Relaxed structures: TaW3Se6Te2

The amount of Bi in TaW3Se6Te2 was varied, by putting it in place of one Se atom (site 1 of 3) in cells of 72, 48 and 24 atoms. In each cell the atoms and the lattice relaxed.

TaW3Se6Te2 (Pmm2), relaxed in r2SCAN+D3(BJ):
{"group": "Pmm2", "cell": {"a": 3.395, "b": 13.308, "c": 5.889}, "sites": [["Se", "2g", 0, 0.1289, 0.6662], ["Se", "2g", 0, 0.3777, 0.3346], ["Se", "2h", 0.5, 0.3774, 0.8334], ["Ta", "1c", 0.5, 0, 0.8112], ["Te", "2h", 0.5, 0.1361, 0.1671], ["W", "1a", 0, 0, 0.3518], ["W", "1b", 0, 0.5, 0.6676], ["W", "1d", 0.5, 0.5, 0.1669]]}

Bi substituting for Se (site 1 of 3) in TaW3Se6Te2 (Pmm2), 2.78% Bi, relaxed in r2SCAN+D3(BJ):
72
Lattice="-10.2114 -0.0128 -5.9018 10.2114 -0.0128 -5.9018 0 -13.3159 -0.0288" pbc="T T T"
Bi 0 -8.643 -9.816
Se -3.419 -8.284 -9.831
Se 3.419 -8.284 -9.831
Se 0 -5.123 -9.84
Se -3.417 -5.035 -9.827
Se 3.417 -5.035 -9.827
W 0 -0.027 -9.787
W -3.408 -0.032 -9.691
W 3.408 -0.032 -9.691
Se 0 -11.681 -7.916
Se -3.405 -11.578 -7.91
Se 3.405 -11.578 -7.91
W -3.415 -6.657 -7.863
W 3.415 -6.657 -7.863
W -6.809 -6.65 -7.878
W 6.809 -6.65 -7.878
Se -3.405 -1.786 -7.872
Se 3.405 -1.786 -7.872
Se 0 -1.694 -7.882
W 0 -6.647 -7.806
Ta -5.045 -0.021 -7.021
Ta -1.765 -0.023 -7.022
Ta 1.765 -0.023 -7.022
Ta 5.045 -0.021 -7.021
Se -8.502 -8.283 -6.902
Se -5.114 -8.275 -6.883
Se -1.712 -8.277 -6.87
Se 1.712 -8.277 -6.87
Se 5.114 -8.275 -6.883
Se 8.502 -8.283 -6.902
Se -5.11 -5.026 -6.892
Se -1.722 -5.019 -6.885
Se 1.722 -5.019 -6.885
Se 5.11 -5.026 -6.892
Te -8.485 -11.543 -4.965
Te -5.116 -11.522 -4.953
Te -1.688 -11.522 -4.952
Te 1.688 -11.522 -4.952
Te 5.116 -11.522 -4.953
Te 8.485 -11.543 -4.965
W -8.46 -6.649 -4.952
W 8.46 -6.649 -4.952
W -5.099 -6.644 -4.917
W -1.711 -6.641 -4.918
W 1.711 -6.641 -4.918
W 5.099 -6.644 -4.917
Te -8.496 -1.831 -4.918
Te -5.12 -1.828 -4.919
Te -1.687 -1.828 -4.92
Te 1.687 -1.828 -4.92
Te 5.12 -1.828 -4.919
Te 8.496 -1.831 -4.918
Se -3.403 -8.269 -3.931
Se 0 -8.263 -3.938
Se 3.403 -8.269 -3.931
Se -3.405 -5.016 -3.937
Se 0 -5.024 -3.937
Se 3.405 -5.016 -3.937
W -3.403 -0.018 -3.886
W 3.403 -0.018 -3.886
W 0 -0.017 -3.794
Se -3.405 -11.66 -2.017
Se 3.405 -11.66 -2.017
Se 0 -11.573 -2.009
W 0 -6.645 -1.977
Se 0 -1.779 -1.978
Se -3.408 -1.684 -1.981
Se 3.408 -1.684 -1.981
Ta -1.644 -0.019 -1.131
Ta 1.644 -0.019 -1.131
Se -1.699 -5.01 -1.01
Se 1.699 -5.01 -1.01

Bi substituting for Se (site 1 of 3) in TaW3Se6Te2 (Pmm2), 2.78% Bi, relaxed in rVV10:
72
Lattice="-10.3781 -0.0159 -5.9991 10.3781 -0.0159 -5.9991 0 -13.4435 -0.0361" pbc="T T T"
Bi 0 -8.747 -9.974
Se -3.476 -8.383 -9.993
Se 3.476 -8.383 -9.993
Se 0 -5.16 -10.002
Se -3.474 -5.07 -9.992
Se 3.474 -5.07 -9.992
W -3.466 -0.039 -9.875
W 0 -0.036 -9.898
W 3.466 -0.039 -9.875
Se -3.46 -11.71 -8.051
Se 0 -11.742 -8.053
Se 3.46 -11.71 -8.051
W -6.92 -6.716 -8.009
W -3.471 -6.723 -7.993
W 3.471 -6.723 -7.993
W 6.92 -6.716 -8.009
Se -3.46 -1.792 -8.004
Se 0 -1.776 -8.009
Se 3.46 -1.792 -8.004
W 0 -6.711 -7.931
Ta -5.176 -0.024 -7.149
Ta -1.743 -0.029 -7.147
Ta 1.743 -0.029 -7.147
Ta 5.176 -0.024 -7.149
Se -8.641 -8.381 -7.017
Se -5.197 -8.373 -6.997
Se -1.741 -8.374 -6.983
Se 1.741 -8.374 -6.983
Se 5.197 -8.373 -6.997
Se 8.641 -8.381 -7.017
Se -5.193 -5.06 -7.007
Se -1.751 -5.051 -6.999
Se 1.751 -5.051 -6.999
Se 5.193 -5.06 -7.007
Te -8.634 -11.654 -5.063
Te 8.634 -11.654 -5.063
Te -5.188 -11.623 -5.047
Te -1.727 -11.622 -5.047
Te 1.727 -11.622 -5.047
Te 5.188 -11.623 -5.047
W -8.597 -6.713 -5.036
W -5.181 -6.709 -4.999
W -1.739 -6.705 -4.999
W 1.739 -6.705 -4.999
W 5.181 -6.709 -4.999
W 8.597 -6.713 -5.036
Te -8.646 -1.863 -5.004
Te -5.192 -1.859 -5.006
Te -1.727 -1.861 -5.006
Te 1.727 -1.861 -5.006
Te 5.192 -1.859 -5.006
Te 8.646 -1.863 -5.004
Se -3.459 -8.366 -3.995
Se 0 -8.359 -4.003
Se 3.459 -8.366 -3.995
Se 0 -5.056 -4.004
Se -3.461 -5.048 -4.002
Se 3.461 -5.048 -4.002
W -3.457 -0.019 -3.905
W 0 -0.02 -3.888
W 3.457 -0.019 -3.905
Se -3.459 -11.717 -2.056
Se 0 -11.703 -2.055
Se 3.459 -11.717 -2.056
W 0 -6.708 -2.011
Se -3.465 -1.759 -2.013
Se 0 -1.785 -2.018
Se 3.465 -1.759 -2.013
Ta -1.718 -0.024 -1.167
Ta 1.718 -0.024 -1.167
Se -1.727 -5.04 -1.029
Se 1.727 -5.04 -1.029

Bi substituting for Se (site 1 of 3) in TaW3Se6Te2 (Pmm2), 4.17% Bi, relaxed in r2SCAN+D3(BJ):
48
Lattice="-6.8176 -0.0187 -5.9136 6.8176 -0.0187 -5.9136 0 -13.2994 -0.0424" pbc="T T T"
Se 0 -5.121 -9.862
Bi 0 -8.631 -9.834
W 0 -0.038 -9.738
Se -3.402 -11.62 -7.948
Se 0 -11.617 -7.945
Se 3.402 -11.62 -7.948
W -3.416 -6.642 -7.891
W 3.416 -6.642 -7.891
Se -3.398 -1.757 -7.896
Se 0 -1.761 -7.894
Se 3.398 -1.757 -7.896
W 0 -6.636 -7.822
Ta -5.104 -0.043 -7.07
Ta 5.104 -0.043 -7.07
Ta -1.696 -0.033 -7.04
Ta 1.696 -0.033 -7.04
Se -5.11 -8.27 -6.915
Se -1.714 -8.258 -6.884
Se 1.714 -8.258 -6.884
Se 5.11 -8.27 -6.915
Se -5.118 -5.016 -6.929
Se -1.722 -5.009 -6.901
Se 1.722 -5.009 -6.901
Se 5.118 -5.016 -6.929
Te -5.107 -11.546 -4.997
Te -1.703 -11.516 -4.981
Te 1.703 -11.516 -4.981
Te 5.107 -11.546 -4.997
W -5.066 -6.636 -4.965
W 5.066 -6.636 -4.965
W -1.706 -6.623 -4.926
W 1.706 -6.623 -4.926
Te -5.118 -1.826 -4.933
Te -1.706 -1.834 -4.933
Te 1.706 -1.834 -4.933
Te 5.118 -1.826 -4.933
Se -3.397 -8.255 -3.94
Se 3.397 -8.255 -3.94
Se 0 -8.246 -3.947
Se -3.403 -5.005 -3.941
Se 0 -5.007 -3.946
Se 3.403 -5.005 -3.941
W -3.4 -0.027 -3.836
W 0 -0.026 -3.849
W 3.4 -0.027 -3.836
Se 0 -11.611 -2.037
W 0 -6.628 -1.985
Se 0 -1.736 -1.989

Bi substituting for Se (site 1 of 3) in TaW3Se6Te2 (Pmm2), 4.17% Bi, relaxed in rVV10:
48
Lattice="-6.9262 -0.0224 -6.0078 6.9262 -0.0224 -6.0078 0 -13.4438 -0.0508" pbc="T T T"
Bi 0 -8.752 -9.987
Se 0 -5.164 -10.02
W 0 -0.048 -9.906
Se -3.462 -11.738 -8.087
Se 0 -11.745 -8.083
Se 3.462 -11.738 -8.087
W -3.47 -6.716 -8.017
W 3.47 -6.716 -8.017
Se -3.457 -1.798 -8.023
Se 0 -1.795 -8.022
Se 3.457 -1.798 -8.023
W 0 -6.709 -7.947
Ta -5.193 -0.051 -7.185
Ta 5.193 -0.051 -7.185
Ta -1.731 -0.039 -7.154
Ta 1.731 -0.039 -7.154
Se -5.191 -8.377 -7.026
Se -1.742 -8.363 -6.992
Se 1.742 -8.363 -6.992
Se 5.191 -8.377 -7.026
Se -5.2 -5.056 -7.041
Se 5.2 -5.056 -7.041
Se -1.75 -5.049 -7.012
Se 1.75 -5.049 -7.012
Te -5.184 -11.663 -5.091
Te 5.184 -11.663 -5.091
Te -1.729 -11.629 -5.073
Te 1.729 -11.629 -5.073
W -5.148 -6.709 -5.045
W -1.733 -6.696 -5.004
W 1.733 -6.696 -5.004
W 5.148 -6.709 -5.045
Te -5.197 -1.867 -5.015
Te -1.731 -1.872 -5.014
Te 1.731 -1.872 -5.014
Te 5.197 -1.867 -5.015
Se -3.451 -8.359 -4.002
Se 0 -8.352 -4.008
Se 3.451 -8.359 -4.002
Se -3.459 -5.044 -4.005
Se 0 -5.046 -4.009
Se 3.459 -5.044 -4.005
W -3.452 -0.031 -3.901
W 0 -0.029 -3.908
W 3.452 -0.031 -3.901
Se 0 -11.719 -2.08
W 0 -6.699 -2.016
Se 0 -1.779 -2.024

Bi substituting for Se (site 1 of 3) in TaW3Se6Te2 (Pmm2), 8.33% Bi, relaxed in r2SCAN+D3(BJ):
24
Lattice="-6.83 0 0 3.415 0.0335 5.9263 0 13.3226 0.076" pbc="T T T"
Te -5.105 1.78 0.957
Te -1.725 1.78 0.957
W -5.102 6.734 1.031
W -1.728 6.734 1.031
Te -5.111 11.502 1.056
Te -1.719 11.502 1.056
Se -3.415 5.118 2.045
Se -3.415 8.35 2.045
Se 0 8.287 2.033
Bi 0 4.721 2.066
W 0 13.317 2.094
W -3.415 13.309 2.185
Se 0 1.664 3.912
Se -3.415 1.755 3.919
W -3.415 6.737 4.019
Se -3.415 11.566 4.013
Se 0 11.647 4.003
W 0 6.754 4.05
Ta -1.762 13.323 4.857
Ta 1.762 13.323 4.857
Se -1.706 5.129 5.011
Se 1.706 5.129 5.011
Se -1.721 8.378 4.985
Se 1.721 8.378 4.985

Bi substituting for Se (site 1 of 3) in TaW3Se6Te2 (Pmm2), 8.33% Bi, relaxed in rVV10:
24
Lattice="-6.9369 0 0 3.4684 0.0408 6.0213 0 13.4914 0.0927" pbc="T T T"
Te -5.19 1.805 0.956
Te -1.747 1.805 0.956
W -5.189 6.828 1.066
W -1.747 6.828 1.066
Te -5.198 11.636 1.079
Te -1.739 11.636 1.079
Bi 0 4.76 2.122
Se -3.468 5.183 2.098
Se 0 8.421 2.082
Se -3.468 8.475 2.091
W -3.468 13.474 2.214
W 0 13.483 2.164
Se 0 1.716 3.969
Se -3.468 1.771 3.97
W -3.468 6.835 4.102
W 0 6.853 4.128
Se -3.468 11.714 4.083
Se 0 11.757 4.077
Ta -1.764 13.489 4.934
Ta 1.764 13.489 4.934
Se -1.733 5.196 5.11
Se 1.733 5.196 5.11
Se -1.747 8.51 5.081
Se 1.747 8.51 5.081
